Crystal record: Hf2Ti5IrSi8 (Pm)

The starting structure is that of TiSi (Pnma), with 1/8 of the Ti replaced by Ir and 1/4 of the Ti replaced by Hf in one ordered arrangement.

Method
We optimised the atoms and lattice with plane-wave r2SCAN in our DFT code, keeping the symmetry. We then ran LDA (VASP) on the result. For comparison we relaxed it with PBEsol (our DFT code) and the machine-learned potential PET-OMat-S.

Computing times, on virtual CPUs of a shared Intel Xeon (Granite Rapids) server
Method | k-points | One run
r2SCAN (our DFT code) | 5×8×3 | 1.7 min on 4 CPUs
r2SCAN (VASP) | 5×8×3 | not given
PBEsol (our DFT code) | 5×8×3 | 4.7 min on 1 CPU
LDA (VASP) | 5×8×3 | not given
r2SCAN+SOC (our DFT code) | 5×8×3 | 15 min on 4 CPUs
PET-OMat-S | n/a | under 1 s on 1 CPU
One run is the wall time to compute the 16-atom cell from scratch, at fixed geometry with those k-points, plus any analysis of its bands, orbitals and charges, which differs between methods.

The density of states is a broadened average over interpolated bands, and can be 20% or more from the value at the Fermi level itself.

Structure
The crystal is monoclinic (Pm). Its primitive cell in POSCAR format:
Hf2Ti5IrSi8
1.0
-0.1714 6.4588 0
0 0 3.7293
10.0381 0.0005 0
Si Ti Hf Ir
8 5 2 1
Direct
0.524 0 0.4263
0.4861 0.5 0.0787
0.9363 0.5 0.1784
0.044 0 0.3201
0.5577 0 0.9271
0.4448 0.5 0.5741
0.9586 0.5 0.6809
0.0481 0 0.8179
0.3138 0.5 0.3119
0.6737 0 0.683
0.3329 0.5 0.8221
0.8327 0.5 0.9299
0.168 0 0.5621
0.8149 0.5 0.435
0.1845 0 0.0643
0.6798 0 0.1882

Properties
Property | r2SCAN | PBEsol | PET-OMat-S | LDA
Formation energy (eV/atom) | −0.716 | −0.766 | −0.693 | n/a
Volume per atom (Å³) | 15.11 | 14.89 | 15.33 | n/a
Bulk modulus (GPa) | n/a | n/a | 152 | n/a
Density of states within 0.4 eV of E_F (states/eV per atom) | 0.45 | 0.48 | n/a | 0.50
Highest phonon at Γ (cm⁻¹) | n/a | 454 | 439 | n/a

It has no band gap in r2SCAN, and the states at the Fermi level are mainly Ti d.

Stability
At 0 K, PBEsol finds no imaginary vibration at the zone centre.